Relaxed structures: Ga3AlO6

Biaxial strain was applied to Ga3AlO6 in the (001) plane. Positive strain is tensile. Indices refer to the conventional cell of the ordered crystal (Cm). The atoms and the rest of the lattice relaxed, so that the only stress is the imposed one.

Ga3AlO6 (Cm), -3% biaxial strain in the (001) plane, relaxed in PBEsol (Quantum ESPRESSO):
{"group": "Cm", "cell": {"a": 11.785, "b": 2.917, "c": 5.9, "beta": 103.77}, "sites": [["Al", "2a", 0.3417, 0, 0.6796], ["Ga", "2a", 0.0977, 0, 0.8065], ["Ga", "2a", 0.1576, 0.5, 0.3219], ["Ga", "2a", 0.3959, 0.5, 0.1896], ["O", "2a", 0.0025, 0.5, 0.7523], ["O", "2a", 0.1738, 0, 0.5634], ["O", "2a", 0.1783, 0, 0.1156], ["O", "2a", 0.3285, 0.5, 0.8749], ["O", "2a", 0.3318, 0.5, 0.4513], ["O", "2a", 0.4923, 0, 0.245]]}

Ga3AlO6 (Cm), -1.5% biaxial strain in the (001) plane, relaxed in PBEsol (Quantum ESPRESSO):
{"group": "Cm", "cell": {"a": 11.967, "b": 2.962, "c": 5.832, "beta": 103.81}, "sites": [["Al", "2a", 0.341, 0, 0.6822], ["Ga", "2a", 0.0927, 0, 0.7999], ["Ga", "2a", 0.1586, 0.5, 0.3191], ["Ga", "2a", 0.4016, 0.5, 0.1957], ["O", "2a", 0.0004, 0.5, 0.7462], ["O", "2a", 0.1728, 0, 0.1116], ["O", "2a", 0.1755, 0, 0.5663], ["O", "2a", 0.33, 0.5, 0.4483], ["O", "2a", 0.3328, 0.5, 0.8789], ["O", "2a", 0.4946, 0, 0.252]]}

Ga3AlO6 (Cm), +3% biaxial strain in the (001) plane, relaxed in PBEsol (Quantum ESPRESSO):
{"group": "Cm", "cell": {"a": 12.514, "b": 3.097, "c": 5.693, "beta": 104.49}, "sites": [["Al", "2a", 0.341, 0, 0.6866], ["Ga", "2a", 0.0837, 0, 0.7857], ["Ga", "2a", 0.1594, 0.5, 0.3147], ["Ga", "2a", 0.412, 0.5, 0.2089], ["O", "2a", 0.1612, 0, 0.1071], ["O", "2a", 0.1786, 0, 0.5733], ["O", "2a", 0.3267, 0.5, 0.4403], ["O", "2a", 0.3419, 0.5, 0.8839], ["O", "2a", 0.4977, 0, 0.738], ["O", "2a", 0.4978, 0, 0.2614]]}

Ga3AlO6 (Cm), +3% biaxial strain in the (001) plane, other dimensions held, relaxed in PBEsol (Quantum ESPRESSO):
{"group": "Cm", "cell": {"a": 12.514, "b": 3.097, "c": 5.787, "beta": 104.36}, "sites": [["Al", "2a", 0.3417, 0, 0.6856], ["Ga", "2a", 0.0852, 0, 0.7887], ["Ga", "2a", 0.1587, 0.5, 0.3161], ["Ga", "2a", 0.4105, 0.5, 0.206], ["O", "2a", 0.1603, 0, 0.1087], ["O", "2a", 0.1787, 0, 0.5737], ["O", "2a", 0.3267, 0.5, 0.4399], ["O", "2a", 0.3427, 0.5, 0.8825], ["O", "2a", 0.4965, 0, 0.2607], ["O", "2a", 0.4989, 0, 0.738]]}
